Relaxed structures: Hg2Zn4SeTe5

In Hg2Zn4SeTe5, one Hg atom in 6 (next to 2 Se and 2 Te) was replaced by Al or Cd. All runs used one cell of 36 atoms, in which the atoms and the lattice relaxed.

Hg2Zn4SeTe5 (Cm), relaxed in r2SCAN (our DFT code):
{"group": "Cm", "cell": {"a": 14.52, "b": 4.378, "c": 12.431, "beta": 115.44}, "sites": [["Hg", "2a", 0.1563, 0.5, 0.5783], ["Hg", "2a", 0.4955, 0.5, 0.7463], ["Se", "2a", 0.4876, 0, 0.6138], ["Te", "2a", 0.0035, 0.5, 0.1253], ["Te", "2a", 0.1691, 0, 0.4444], ["Te", "2a", 0.1721, 0, 0.968], ["Te", "2a", 0.3271, 0.5, 0.8024], ["Te", "2a", 0.3401, 0.5, 0.2943], ["Zn", "2a", 0.0009, 0, 0.2449], ["Zn", "2a", 0.1714, 0.5, 0.0896], ["Zn", "2a", 0.3352, 0, 0.9249], ["Zn", "2a", 0.3411, 0, 0.4177]]}

Hg2Zn4SeTe5 (Cm), relaxed in PBEsol (our DFT code):
{"group": "Cm", "cell": {"a": 14.398, "b": 4.345, "c": 12.32, "beta": 115.39}, "sites": [["Hg", "2a", 0.1562, 0.5, 0.5783], ["Hg", "2a", 0.4955, 0.5, 0.7462], ["Se", "2a", 0.4881, 0, 0.6146], ["Te", "2a", 0.0036, 0.5, 0.1253], ["Te", "2a", 0.1691, 0, 0.4446], ["Te", "2a", 0.1719, 0, 0.9678], ["Te", "2a", 0.327, 0.5, 0.802], ["Te", "2a", 0.34, 0.5, 0.2944], ["Zn", "2a", 0.0008, 0, 0.2448], ["Zn", "2a", 0.1715, 0.5, 0.0895], ["Zn", "2a", 0.3353, 0, 0.9248], ["Zn", "2a", 0.3411, 0, 0.4178]]}

Hg2Zn4SeTe5 (Cm), relaxed in LDA (CP2K):
{"group": "Cm", "cell": {"a": 14.303, "b": 4.315, "c": 12.243, "beta": 115.42}, "sites": [["Hg", "2a", 0.1559, 0.5, 0.5791], ["Hg", "2a", 0.4956, 0.5, 0.7452], ["Se", "2a", 0.4874, 0, 0.6141], ["Te", "2a", 0.0038, 0.5, 0.1256], ["Te", "2a", 0.1692, 0, 0.4448], ["Te", "2a", 0.172, 0, 0.9677], ["Te", "2a", 0.3274, 0.5, 0.8026], ["Te", "2a", 0.3401, 0.5, 0.2942], ["Zn", "2a", 0.0011, 0, 0.2451], ["Zn", "2a", 0.1713, 0.5, 0.0893], ["Zn", "2a", 0.3355, 0, 0.9252], ["Zn", "2a", 0.3406, 0, 0.417]]}

Al substituting for Hg (next to 2 Se and 2 Te) in Hg2Zn4SeTe5 (Cm), 1 in 6, relaxed in r2SCAN (our DFT code):
36
Lattice="7.2587 -6.5855 -0.0208 -7.2587 -6.5855 0.0208 5.3111 0 -11.1909" pbc="T T T"
Zn 0.065 -8.814 -10.204
Zn 7.28 -6.586 -10.21
Zn 0.065 -4.357 -10.204
Te 4.706 -10.977 -9.78
Te 4.647 -6.586 -9.778
Te 4.706 -2.194 -9.78
Zn 4.012 0 -8.45
Zn 4.007 -8.79 -8.442
Zn 4.007 -4.381 -8.442
Te 1.415 -8.799 -7.882
Te 8.661 -6.586 -7.924
Te 1.415 -4.372 -7.882
Zn 0.74 -11.02 -6.497
Zn 0.806 -6.586 -6.52
Zn 0.74 -2.151 -6.497
Te 5.376 -8.834 -6.2
Te -1.835 -6.586 -6.219
Te 5.376 -4.337 -6.2
Hg 4.528 -6.586 -4.777
Hg 4.533 -11.044 -4.653
Hg 4.533 -2.127 -4.653
Se 1.907 -6.586 -4.332
Se 1.816 -11.173 -4.224
Se 1.816 -1.998 -4.224
Al 8.548 -6.586 -2.965
Hg 1.322 -8.777 -2.877
Hg 1.322 -4.394 -2.877
Te 5.974 -6.586 -2.271
Te -1.434 -8.781 -2.157
Te -1.434 -4.39 -2.157
Zn -1.961 -10.991 -0.834
Zn -2.042 -6.586 -0.842
Zn -1.961 -2.181 -0.834
Te -4.7 -6.586 -0.502
Te 2.702 -8.753 -0.367
Te 2.702 -4.418 -0.367

Al substituting for Hg (next to 2 Se and 2 Te) in Hg2Zn4SeTe5 (Cm), 1 in 6, relaxed in PBEsol (our DFT code):
36
Lattice="7.2007 -6.5294 -0.0183 -7.2007 -6.5294 0.0183 5.2651 0 -11.0973" pbc="T T T"
Zn 0.063 -8.734 -10.12
Zn 7.22 -6.529 -10.124
Zn 0.063 -4.325 -10.12
Te 4.666 -10.883 -9.697
Te 4.611 -6.529 -9.697
Te 4.666 -2.176 -9.697
Zn 3.97 -8.714 -8.373
Zn 11.174 -6.529 -8.399
Zn 3.97 -4.345 -8.373
Te 8.587 -6.529 -7.855
Te 1.398 -8.721 -7.818
Te 1.398 -4.338 -7.818
Zn 0.798 -6.529 -6.46
Zn 0.731 -10.917 -6.447
Zn 0.731 -2.142 -6.447
Te -1.824 -6.529 -6.166
Te 5.328 -8.757 -6.145
Te 5.328 -4.302 -6.145
Hg 4.499 -6.529 -4.724
Hg 4.479 -10.947 -4.624
Hg 4.479 -2.111 -4.624
Se 1.896 -6.529 -4.281
Se 1.806 -11.039 -4.192
Se 1.806 -2.02 -4.192
Al 8.492 -6.529 -2.94
Hg 1.304 -8.697 -2.836
Hg 1.304 -4.362 -2.836
Te 5.921 -6.529 -2.25
Te -1.422 -8.705 -2.152
Te -1.422 -4.354 -2.152
Zn -1.941 -10.896 -0.831
Zn -2.021 -6.529 -0.836
Zn -1.941 -2.163 -0.831
Te -4.654 -6.529 -0.488
Te 2.681 -8.68 -0.368
Te 2.681 -4.379 -0.368

Al substituting for Hg (next to 2 Se and 2 Te) in Hg2Zn4SeTe5 (Cm), 1 in 6, relaxed in LDA (CP2K):
36
Lattice="7.1495 -6.486 -0.0181 -7.1495 -6.486 0.0181 5.2276 0 -11.025" pbc="T T T"
Zn 0.064 -8.674 -10.057
Zn 7.173 -6.486 -10.059
Zn 0.064 -4.298 -10.057
Te 4.635 -10.811 -9.632
Te 4.582 -6.486 -9.632
Te 4.635 -2.161 -9.632
Zn 3.946 -8.656 -8.317
Zn -3.2 -6.486 -8.302
Zn 3.946 -4.316 -8.317
Te 1.39 -8.662 -7.769
Te 8.527 -6.486 -7.803
Te 1.39 -4.309 -7.769
Zn 0.726 -10.841 -6.41
Zn 0.791 -6.486 -6.424
Zn 0.726 -2.131 -6.41
Te 5.291 -8.697 -6.103
Te -1.81 -6.486 -6.12
Te 5.291 -4.275 -6.103
Hg 4.46 -6.486 -4.677
Hg 4.428 -10.87 -4.589
Hg 4.428 -2.102 -4.589
Se 1.875 -6.486 -4.258
Se 1.784 -10.965 -4.169
Se 1.784 -2.007 -4.169
Al 8.43 -6.486 -2.914
Hg 1.304 -8.647 -2.834
Hg 1.304 -4.325 -2.834
Te 5.879 -6.486 -2.226
Te -1.406 -8.646 -2.138
Te -1.406 -4.326 -2.138
Zn -1.927 -10.818 -0.823
Zn -2 -6.486 -0.83
Zn -1.927 -2.153 -0.823
Te -4.615 -6.486 -0.483
Te 2.66 -8.623 -0.369
Te 2.66 -4.349 -0.369

Cd substituting for Hg (next to 2 Se and 2 Te) in Hg2Zn4SeTe5 (Cm), 1 in 6, relaxed in r2SCAN (our DFT code):
36
Lattice="7.2574 -6.5657 -0.0194 -7.2574 -6.5657 0.0194 5.308 0 -11.2417" pbc="T T T"
Zn 0.061 -8.747 -10.226
Zn 7.316 -6.566 -10.238
Zn 0.061 -4.384 -10.226
Te 4.691 -10.941 -9.83
Te 4.689 -6.566 -9.833
Te 4.691 -2.19 -9.83
Zn 4.017 -8.753 -8.486
Zn -3.238 -6.566 -8.468
Zn 4.017 -4.378 -8.486
Te 1.42 -8.753 -7.93
Te 8.68 -6.566 -7.945
Te 1.42 -4.379 -7.93
Zn 0.78 -10.939 -6.542
Zn 0.783 -6.566 -6.539
Zn 0.78 -2.192 -6.542
Te 5.398 -8.749 -6.25
Te -1.857 -6.566 -6.231
Te 5.398 -4.382 -6.25
Hg 4.513 -10.939 -4.745
Hg 4.516 -6.566 -4.719
Hg 4.513 -2.192 -4.745
Se 1.867 -10.937 -4.341
Se 1.872 -6.566 -4.339
Se 1.867 -2.194 -4.341
Cd 8.577 -6.566 -2.94
Hg 1.279 -8.743 -2.839
Hg 1.279 -4.389 -2.839
Te -1.464 -8.754 -2.21
Te 5.838 -6.566 -2.232
Te -1.464 -4.377 -2.21
Zn -1.99 -10.951 -0.839
Zn -2.008 -6.566 -0.83
Zn -1.99 -2.18 -0.839
Te 2.671 -8.754 -0.362
Te -4.607 -6.566 -0.369
Te 2.671 -4.378 -0.362

Cd substituting for Hg (next to 2 Se and 2 Te) in Hg2Zn4SeTe5 (Cm), 1 in 6, relaxed in PBEsol (our DFT code):
36
Lattice="7.1975 -6.516 -0.0155 -7.1975 -6.516 0.0155 5.2584 0 -11.1428" pbc="T T T"
Zn 0.057 -8.682 -10.139
Zn 7.252 -6.516 -10.149
Zn 0.057 -4.349 -10.139
Te 4.649 -10.858 -9.744
Te 4.646 -6.516 -9.746
Te 4.649 -2.174 -9.744
Zn 3.978 -8.687 -8.414
Zn -3.217 -6.516 -8.4
Zn 3.978 -4.345 -8.414
Te 1.402 -8.687 -7.86
Te 8.602 -6.516 -7.872
Te 1.402 -4.345 -7.86
Zn 0.769 -10.857 -6.485
Zn 0.774 -6.516 -6.48
Zn 0.769 -2.175 -6.485
Te 5.348 -8.684 -6.192
Te -1.845 -6.516 -6.178
Te 5.348 -4.348 -6.192
Hg 4.471 -10.859 -4.701
Hg 4.475 -6.516 -4.68
Hg 4.471 -2.173 -4.701
Se 1.851 -10.855 -4.295
Se 1.858 -6.516 -4.291
Se 1.851 -2.177 -4.295
Cd 8.503 -6.516 -2.903
Hg 1.268 -8.68 -2.817
Hg 1.268 -4.352 -2.817
Te -1.452 -8.688 -2.195
Te 5.788 -6.516 -2.214
Te -1.452 -4.344 -2.195
Zn -1.973 -10.868 -0.835
Zn -1.989 -6.516 -0.826
Zn -1.973 -2.164 -0.835
Te 2.648 -8.687 -0.361
Te -4.57 -6.516 -0.37
Te 2.648 -4.345 -0.361

Cd substituting for Hg (next to 2 Se and 2 Te) in Hg2Zn4SeTe5 (Cm), 1 in 6, relaxed in LDA (CP2K):
36
Lattice="7.1484 -6.4696 -0.0169 -7.1484 -6.4696 0.0169 5.2249 0 -11.0713" pbc="T T T"
Zn 0.058 -8.622 -10.075
Zn 7.205 -6.47 -10.087
Zn 0.058 -4.317 -10.075
Te 4.621 -10.782 -9.679
Te 4.619 -6.47 -9.68
Te 4.621 -2.157 -9.679
Zn 3.956 -8.626 -8.357
Zn 3.956 -4.313 -8.357
Zn -3.189 -6.47 -8.34
Te 1.397 -8.625 -7.811
Te 8.548 -6.47 -7.825
Te 1.397 -4.314 -7.811
Zn 0.761 -10.78 -6.452
Zn 0.761 -2.159 -6.452
Zn 0.769 -6.47 -6.444
Te 5.314 -8.624 -6.15
Te -1.829 -6.47 -6.133
Te 5.314 -4.315 -6.15
Hg 4.429 -10.783 -4.662
Hg 4.429 -2.157 -4.662
Hg 4.437 -6.47 -4.645
Se 1.831 -10.78 -4.274
Se 1.84 -6.47 -4.269
Se 1.831 -2.159 -4.274
Cd 8.445 -6.47 -2.881
Hg 1.269 -8.621 -2.812
Hg 1.269 -4.318 -2.812
Te -1.438 -8.626 -2.176
Te 5.746 -6.47 -2.195
Te -1.438 -4.314 -2.176
Zn -1.957 -10.788 -0.825
Zn -1.97 -6.47 -0.818
Zn -1.957 -2.151 -0.825
Te 2.632 -8.626 -0.361
Te -4.533 -6.47 -0.364
Te 2.632 -4.314 -0.361
